Relaxed structures: Ga3N2As

In Ga3N2As, every Ga atom was replaced by Al or In. Each began in the structure of Ga3N2As, and the atoms and the lattice relaxed within its symmetry.

Ga3N2As (I-4m2), relaxed in LDA (VASP):
{"group": "I-4m2", "cell": {"a": 3.435, "c": 14.411}, "sites": [["As", "2d", 0, 0.5, 0.75], ["Ga", "2a", 0, 0, 0], ["Ga", "4e", 0, 0, 0.3594], ["N", "4f", 0, 0.5, 0.0688]]}

Ga3N2As (I-4m2), relaxed in SG4 (VASP):
{"group": "I-4m2", "cell": {"a": 3.46, "c": 14.509}, "sites": [["As", "2d", 0, 0.5, 0.75], ["Ga", "2a", 0, 0, 0], ["Ga", "4e", 0, 0, 0.3599], ["N", "4f", 0, 0.5, 0.0686]]}

Al3N2As (I-4m2), relaxed in PBEsol (our DFT code):
{"group": "I-4m2", "cell": {"a": 3.412, "c": 14.107}, "sites": [["Al", "2a", 0, 0, 0], ["Al", "4e", 0, 0, 0.3648], ["As", "2d", 0, 0.5, 0.75], ["N", "4f", 0, 0.5, 0.0659]]}

Al3N2As (I-4m2), relaxed in LDA (VASP):
{"group": "I-4m2", "cell": {"a": 3.394, "c": 14.004}, "sites": [["Al", "2a", 0, 0, 0], ["Al", "4e", 0, 0, 0.365], ["As", "2d", 0, 0.5, 0.75], ["N", "4f", 0, 0.5, 0.0658]]}

Al3N2As (I-4m2), relaxed in SG4 (VASP):
{"group": "I-4m2", "cell": {"a": 3.348, "c": 14.542}, "sites": [["Al", "2a", 0, 0, 0], ["Al", "4e", 0, 0, 0.3656], ["As", "2d", 0, 0.5, 0.75], ["N", "4f", 0, 0.5, 0.0672]]}

In3N2As (I-4m2), relaxed in PBEsol (our DFT code):
{"group": "I-4m2", "cell": {"a": 3.783, "c": 15.982}, "sites": [["As", "2d", 0, 0.5, 0.75], ["In", "2a", 0, 0, 0], ["In", "4e", 0, 0, 0.3582], ["N", "4f", 0, 0.5, 0.0698]]}

In3N2As (I-4m2), relaxed in LDA (VASP):
{"group": "I-4m2", "cell": {"a": 3.753, "c": 15.843}, "sites": [["As", "2d", 0, 0.5, 0.75], ["In", "2a", 0, 0, 0], ["In", "4e", 0, 0, 0.3582], ["N", "4f", 0, 0.5, 0.0697]]}

In3N2As (I-4m2), relaxed in SG4 (VASP):
{"group": "I-4m2", "cell": {"a": 3.784, "c": 15.944}, "sites": [["As", "2d", 0, 0.5, 0.75], ["In", "2a", 0, 0, 0], ["In", "4e", 0, 0, 0.3586], ["N", "4f", 0, 0.5, 0.0696]]}

Al3N2As (I-4m2), held on the lattice of Ga3N2As, relaxed in PBEsol (our DFT code):
{"group": "I-4m2", "cell": {"a": 3.464, "c": 14.535}, "sites": [["Al", "2a", 0, 0, 0], ["Al", "4e", 0, 0, 0.364], ["As", "2d", 0, 0.5, 0.75], ["N", "4f", 0, 0.5, 0.0664]]}

Al3N2As (I-4m2), held on the lattice of Ga3N2As, relaxed in LDA (VASP):
{"group": "I-4m2", "cell": {"a": 3.436, "c": 14.408}, "sites": [["Al", "2a", 0, 0, 0], ["Al", "4e", 0, 0, 0.3643], ["As", "2d", 0, 0.5, 0.75], ["N", "4f", 0, 0.5, 0.0663]]}

Al3N2As (I-4m2), held on the lattice of Ga3N2As, relaxed in SG4 (VASP):
{"group": "I-4m2", "cell": {"a": 3.46, "c": 14.511}, "sites": [["Al", "2a", 0, 0, 0], ["Al", "4e", 0, 0, 0.365], ["As", "2d", 0, 0.5, 0.75], ["N", "4f", 0, 0.5, 0.0661]]}

Al3N2As (I-4m2), held on the lattice of Ga3N2As, relaxed in r2SCAN (our DFT code):
{"group": "I-4m2", "cell": {"a": 3.477, "c": 14.445}, "sites": [["Al", "2a", 0, 0, 0], ["Al", "4e", 0, 0, 0.3626], ["As", "2d", 0, 0.5, 0.75], ["N", "4f", 0, 0.5, 0.0665]]}

Al3N2As (I-4m2), held on the lattice of Ga3N2As, relaxed in HSE06 (our DFT code):
{"group": "I-4m2", "cell": {"a": 3.478, "c": 14.451}, "sites": [["Al", "2a", 0, 0, 0], ["Al", "4e", 0, 0, 0.3628], ["As", "2d", 0, 0.5, 0.75], ["N", "4f", 0, 0.5, 0.0663]]}
